Relaxed structures: PtGe4

Films of PtGe4 were cut with (001), (100) or (101) faces. Each has the bulk's composition, and bare surfaces. The in-plane lattice was held at the bulk's, and all atoms relaxed.

The (001) surface of PtGe4 (P4/nbm), 9.7 Å film, relaxed in PBEsol (GPAW):
20
Lattice="6.016 0 0 0 6.016 0 0 0 20.4047" pbc="T T F"
Ge 3.935 0.927 6.464
Ge 0.927 2.081 6.464
Ge 5.089 3.935 6.464
Ge 2.081 5.089 6.464
Pt 0 0 7.761
Pt 3.008 3.008 7.761
Ge 2.081 0.927 8.902
Ge 5.089 2.081 8.902
Ge 0.927 3.935 8.902
Ge 3.935 5.089 8.902
Ge 3.935 0.927 11.503
Ge 0.927 2.081 11.503
Ge 5.089 3.935 11.503
Ge 2.081 5.089 11.503
Pt 0 0 12.644
Pt 3.008 3.008 12.644
Ge 2.081 0.927 13.941
Ge 5.089 2.081 13.941
Ge 0.927 3.935 13.941
Ge 3.935 5.089 13.941

The (100) surface of PtGe4 (P4/nbm), 12.0 Å film, relaxed in PBEsol (GPAW):
20
Lattice="6.016 0 0 0 4.8578 0 0 0 23.9566" pbc="T T F"
Ge 2.032 0.849 6.479
Ge 3.984 4.009 6.479
Pt 0 0 7.623
Ge 3.932 1.3 8.357
Ge 2.084 3.558 8.357
Ge 1.048 1.305 9.498
Ge 4.968 3.553 9.498
Pt 3.008 0 10.496
Ge 5.058 1.267 11.425
Ge 0.958 3.591 11.425
Ge 2.05 1.267 12.532
Ge 3.966 3.591 12.532
Pt 0 0 13.461
Ge 4.056 1.305 14.459
Ge 1.96 3.553 14.459
Ge 0.924 1.3 15.6
Ge 5.092 3.558 15.6
Pt 3.008 0 16.333
Ge 5.04 0.849 17.478
Ge 0.976 4.009 17.478
